Cubic Na5Li3O4 from first principles

This crystal was modelled from Li2O (Fm-3m) by replacing 62.5% of the Li by Na in an ordered pattern.

VASP relaxed the cell in PBE, with PBE PAW potentials (Li_sv, O, Na_pv), a 520 eV cutoff, Gaussian smearing of 0.02 eV. That geometry also served for G0W0@PBE (VASP). A copy was also relaxed with the machine-learned potential MACE-MPA-0.

Computing times, on virtual CPUs of a shared server
Method | k-points | One run
PBE (VASP) | 5×5×5 | not given
SCAN (GPAW) | 5×5×5 | 6.4 min on 2 CPUs
HSE06+D3(BJ) (VASP) | 3×3×3 | not given
G0W0@PBE (VASP) | 3×3×3 | not given
MACE-MPA-0 | n/a | under 1 s on 1 CPU
One run is the wall time to compute the 12-atom cell from scratch, at fixed geometry with those k-points, plus any analysis of its bands, orbitals and charges, which differs between methods.

A machine-learned potential finds that this structure, once disturbed, distorts and gains at least 66 meV per atom. The G0W0@PBE gap is rough, as its k-mesh is coarse.

Property | Method and value
Band gap (eV) | PBE gives 2.61, G0W0@PBE gives 4.49
Formation energy (eV/atom) | PBE gives −1.346, MACE-MPA-0 gives −1.422
Volume per atom (Å³) | PBE gives 12.47, MACE-MPA-0 gives 12.61
Harmonic-mean electron mass (m_e) | PBE gives 0.405
Mean electronic permittivity | PBE gives 3.09

In PBE the gap is direct in this ordered cell; the valence edge is mainly O p; the conduction edge is mainly Na s and O s.

At 0 K, PBE finds it unstable, with imaginary vibration at the zone centre (down to 142i cm⁻¹).

The crystal is cubic (P-43m). Its primitive cell in POSCAR format:
Na5Li3O4
1.0
0 -5.3087 0
0 0 5.3087
-5.3087 0 0
Na Li O
5 3 4
Direct
0.25 0.75 0.25
0.25 0.25 0.75
0.75 0.75 0.75
0.75 0.25 0.25
0.75 0.25 0.75
0.75 0.75 0.25
0.25 0.25 0.25
0.25 0.75 0.75
0.0069 0.9931 0.0069
0.0069 0.5069 0.4931
0.4931 0.9931 0.4931
0.4931 0.5069 0.0069